Computed properties of CsNaH4N2 (Pm)

CsNaH4N2 was derived from CsKH4N2 (Pm) by replacing K by Na.

The geometry is from PBEsol (our DFT code, 420 eV cutoff) under symmetry constraints. Single-point runs followed with the hybrid HSE06 (our DFT code). Values from the machine-learned potential PET-OMAD-S and r2SCAN (our DFT code) follow a separate relaxation.

Computing times, on virtual CPUs of a shared Intel Xeon server
Method | k-points | One run
PBEsol (our DFT code) | 5×7×4 | 88 s on 1 CPU
r2SCAN (our DFT code) | 5×7×4 | 44 s on 1 CPU
rMS-RPBEl (VASP) | 5×7×4 | not given
HSE06 (our DFT code) | 3×4×3 | 1.7 min on 1 CPU
HSE12 (VASP) | 3×4×3 | not given
RPA@r2SCAN (VASP) | n/a | not given
PET-OMAD-S | n/a | under 1 s on 1 CPU
One run is the wall time to compute the 8-atom cell from scratch, at fixed geometry with those k-points, plus any analysis of its bands, orbitals and charges, which differs between methods. The RPA's time for a cell covers about twenty starts of its program, on the primitive cell and several k-meshes, which count as one run.

A machine-learned potential finds that this structure, once disturbed, distorts and gains at least 27 meV per atom.

The crystal is monoclinic, Pm (No. 6), with a = 5.413 Å, b = 3.779 Å, c = 6.588 Å, β = 110.3°. Its sites are H 2c (0.446, 0.288, 0.872), 2c (0.126, 0.208, 0.553); N 1a (0.002, 0, 0.483), 1b (0.519, 1/2, 0.974); Na 1b (0.728, 1/2, 0.342); Cs 1a (0.002, 0, 0.988).

Property | PBEsol | HSE06 | PET-OMAD-S | r2SCAN
Band gap (eV) | 1.55 | 2.81 | n/a | 1.96
Formation energy (eV/atom) | −0.350 | n/a | −0.366 | −0.362
Volume per atom (Å³) | 15.80 | n/a | 15.64 | 16.43
Harmonic-mean electron mass (m_e) | 0.445 | n/a | n/a | 0.483
Long-wavelength refractive index | 1.65 | n/a | n/a | 1.57
Highest TO phonon at Γ (cm⁻¹) | 3391 | n/a | 3373 | 3475

In PBEsol the gap is direct; the valence edge is mainly N p. The cohesive energies that follow leave out zero-point motion and spin-orbit coupling. Auxiliary-field quantum Monte Carlo (AFQMC, in our DFT code with VASP) gives a cohesive energy of 2.98 ± 0.05 eV/atom at the PBEsol geometry, while PBEsol gives 3.10, r2SCAN gives 2.92, Hartree-Fock gives 1.77 and the RPA on Hartree-Fock's orbitals gives 2.71.

At 0 K, PBEsol finds it unstable, with imaginary vibration at the zone centre (down to 330i cm⁻¹). The RPA's numerical error is about 5 meV per atom in a crystal with a clear gap and 15 in one without, or at times three times that, so it doesn't resolve smaller differences. In RPA@r2SCAN (VASP), at the PBEsol geometry and so with some strain energy, this crystal's formation energy from the elements is −0.309 eV/atom.